Relaxed structures: Ba2Zr2N3F3

One point defect at a time was put into Ba2Zr2N3F3: N vacancy (6-fold site); F vacancy (4-fold site). The perfect cell has 30 atoms. Its lattice was held, and the atoms relaxed.

A neutral N vacancy (6-fold site) in Ba2Zr2N3F3 (P-4m2), 30-atom cell, spin-polarized, relaxed in PBE (VASP):
{"group": "C222", "cell": {"a": 6.051, "b": 18.153, "c": 8.866}, "sites": [["Ba", "2b", 0, 0.5, 0], ["Ba", "2c", 0, 0.5, 0.5], ["Ba", "4g", 0, 0.1639, 0], ["Ba", "4h", 0, 0.1675, 0.5], ["F", "2a", 0, 0, 0], ["F", "4g", 0, 0.3425, 0], ["F", "4k", 0.25, 0.25, 0.7821], ["F", "8l", 0.2434, 0.4179, 0.2381], ["N", "4h", 0, 0.3288, 0.5], ["N", "4k", 0.25, 0.25, 0.2288], ["N", "8l", 0.2422, 0.0842, 0.7533], ["Zr", "4i", 0, 0, 0.2788], ["Zr", "8l", 0.0005, 0.3325, 0.7298]]}

A neutral F vacancy (4-fold site) in Ba2Zr2N3F3 (P-4m2), 30-atom cell, spin-polarized, relaxed in PBE (VASP):
29
Lattice="-4.2788 -4.2788 0 0 0 -8.8655 8.5575 -4.2788 0" pbc="T T T"
Ba -4.135 -4.3 -8.851
Ba 0.181 -4.258 -8.851
F -1.963 -2.147 -8.854
F 2.289 -2.132 -8.854
N 4.442 -6.575 -6.78
N 0.162 -6.261 -6.78
F 2.423 -4.265 -6.824
F 6.46 -4.293 -6.824
N 0.163 -2.139 -6.757
Zr 2.302 -6.418 -6.481
Zr -1.994 -2.198 -6.467
Zr 2.32 -2.081 -6.467
Ba -4.133 -4.291 -4.456
Ba 0.18 -4.266 -4.456
N 2.302 -6.418 -4.439
Ba 4.442 -4.279 -4.416
N -2.005 -2.178 -4.431
N 2.331 -2.101 -4.431
Zr 2.302 -6.418 -2.397
Zr -1.984 -2.16 -2.392
Zr 2.309 -2.118 -2.392
N -1.977 -4.279 -2.074
N 2.364 -4.273 -2.098
N 6.519 -4.284 -2.098
F 0.163 -2.139 -2.064
F 4.434 -6.461 -2.012
F 0.17 -6.375 -2.012
Ba 4.442 -4.279 -0.053
F 2.302 -6.418 -0.001
